Trigonal Pb5S3Te2 from first principles

The starting structure is that of PbS (R3m), with 2/5 of the S replaced by Te in one ordered arrangement.

Method
Quantum ESPRESSO relaxed the cell in PBEsol, with GBRV 1.5 ultrasoft PBEsol pseudopotentials, cutoffs of 40 Ry for the orbitals and 320 Ry for the density, and Gaussian smearing of 0.02 eV. A copy was also relaxed with the machine-learned potential MACE-MPA-0.

Computing times, on virtual CPUs of a shared server
Method | k-points | One run
PBEsol (Quantum ESPRESSO) | 7×7×7 | 3.8 min on 8 CPUs
MACE-MPA-0 | n/a | under 1 s on 1 CPU
One run is the wall time to compute the 10-atom cell from scratch, at fixed geometry with those k-points, plus any analysis of its bands, orbitals and charges, which differs between methods.

Spin-orbit coupling is left out of the properties listed below, though the crystal holds Pb and Te. The formation energy's elemental references include the S8 molecule.

Properties
Property | PBEsol | MACE-MPA-0
Band gap (eV) | 0.33 | n/a
Formation energy (eV/atom) | −0.469 | −0.478
Volume per atom (Å³) | 28.48 | 30.37
Bulk modulus (GPa) | n/a | 43
Harmonic-mean hole mass (m_e) | 0.11 | n/a

In PBEsol the gap is nearly direct; the valence edge is mainly Te p, Pb s and S p; the conduction edge is mainly Pb p.

Stability
At 0 K, MACE-MPA-0 finds it unstable, with imaginary vibration at the zone centre (down to 27i cm⁻¹).

Structure
data_Pb5S3Te2
_symmetry_space_group_name_H-M 'R-3m'
_symmetry_Int_Tables_number 166
_cell_length_a 4.321
_cell_length_b 4.321
_cell_length_c 52.854
_cell_angle_alpha 90
_cell_angle_beta 90
_cell_angle_gamma 120
loop_
_atom_site_label
_atom_site_fract_x
_atom_site_fract_y
_atom_site_fract_z
S1 0 0 0.105
S2 0 0 0.5
Te1 0 0 0.296
Pb1 0 0 0.4081
Pb2 0 0 0
Pb3 0 0 0.1974